Relaxed structures: SnBiSbTe4

In a sheet of SnBiSbTe4, one Te atom in 16 (next to 3 Bi and 3 Sn) was replaced by As or I. All runs used one cell of 28 atoms, in which the atoms and the in-plane lattice relaxed.

As substituting for Te (next to 3 Bi and 3 Sn) in a sheet of SnBiSbTe4, 1 in 16, spin-polarized, relaxed in PBE (VASP):
28
Lattice="8.7829 0 0 -4.3915 7.6062 0 0 0 24.1831" pbc="T T F"
Te 0 0.026 6.509
Te -2.173 3.79 6.509
Te 2.173 3.79 6.509
Te 4.391 0 6.731
Bi 4.391 5.071 8.18
Bi 2.107 1.319 8.331
Bi 6.676 1.319 8.331
Bi 0 4.968 8.331
Te 4.391 2.555 10.315
Te -2.213 6.329 10.315
Te 2.213 6.329 10.315
As 0 2.535 10.448
Sn 0 0.128 12.081
Sn -2.085 3.739 12.081
Sn 2.085 3.739 12.081
Sn 4.391 0 12.173
Te 2.184 1.275 14.044
Te 6.599 1.275 14.044
Te 0 5.057 14.044
Te 4.391 5.071 14.013
Sb 0 2.535 16.043
Sb 4.391 2.552 15.987
Sb -2.21 6.33 15.987
Sb 2.21 6.33 15.987
Te 4.391 0 17.643
Te 2.212 3.813 17.661
Te 6.571 3.813 17.661
Te 4.391 7.587 17.661

I substituting for Te (next to 3 Bi and 3 Sn) in a sheet of SnBiSbTe4, 1 in 16, spin-polarized, relaxed in PBE (VASP):
28
Lattice="8.9194 0 0 -4.4597 7.7245 0 0 0 24.1831" pbc="T T F"
Te 4.46 0 6.455
Te 2.24 3.868 6.517
Te 6.68 3.868 6.517
Te 4.46 7.713 6.517
Bi 2.281 1.258 8.156
Bi 6.638 1.258 8.156
Bi 4.46 5.15 8.231
Bi 0 5.209 8.156
I 0 2.575 10.255
Te 4.46 2.572 10.282
Te -2.228 6.438 10.282
Te 2.228 6.438 10.282
Sn 4.46 0 12.121
Sn 2.307 3.907 12.308
Sn 6.613 3.907 12.308
Sn 4.46 7.636 12.308
Te 2.235 1.284 14.069
Te 6.684 1.284 14.069
Te 4.46 5.15 14.1
Te 0 5.156 14.069
Sb 0 2.575 15.986
Sb 4.46 2.548 16.096
Sb -2.207 6.45 16.096
Sb 2.207 6.45 16.096
Te 0 0.013 17.633
Te -2.219 3.856 17.633
Te 2.219 3.856 17.633
Te 4.46 0 17.684
